Relaxed structures: TaNbC2

One point defect at a time was put into TaNbC2: Nb vacancy; Ta vacancy; Nb-on-Ta antisite. The perfect cell has 32 atoms. Its lattice was held, and the atoms relaxed.

A neutral Nb vacancy in TaNbC2 (P-6m2), 32-atom cell, relaxed in PBEsol (VASP):
{"group": "P-6m2", "cell": {"a": 7.369, "c": 8.78}, "sites": [["C", "1e", "2/3", "1/3", 0], ["C", "1f", "2/3", "1/3", 0.5], ["C", "2g", 0, 0, 0.2569], ["C", "3j", 0.164, 0.328, 0], ["C", "3k", 0.1743, 0.3485, 0.5], ["C", "6n", 0.5006, 0.0011, 0.2504], ["Nb", "1a", 0, 0, 0], ["Nb", "3j", 0.003, 0.5015, 0], ["Nb", "3k", 0.0034, 0.5017, 0.5], ["Ta", "2i", "2/3", "1/3", 0.2515], ["Ta", "6n", 0.1641, 0.3282, 0.2523]]}

A neutral Nb-on-Ta antisite in TaNbC2 (P-6m2), 32-atom cell, relaxed in PBEsol (VASP):
{"group": "P-6m2", "cell": {"a": 7.369, "c": 8.78}, "sites": [["C", "1c", "1/3", "2/3", 0], ["C", "1d", "1/3", "2/3", 0.5], ["C", "2g", 0, 0, 0.2508], ["C", "3j", 0.3353, 0.1677, 0], ["C", "3k", 0.3334, 0.1667, 0.5], ["C", "6n", 0.0002, 0.5001, 0.25], ["Nb", "1a", 0, 0, 0], ["Nb", "2h", "1/3", "2/3", 0.2501], ["Nb", "6n", 0.3332, 0.1666, 0.2498], ["Ta", "1b", 0, 0, 0.5], ["Ta", "3j", 0.0003, 0.5002, 0], ["Ta", "3k", 0.5001, 0.0001, 0.5]]}
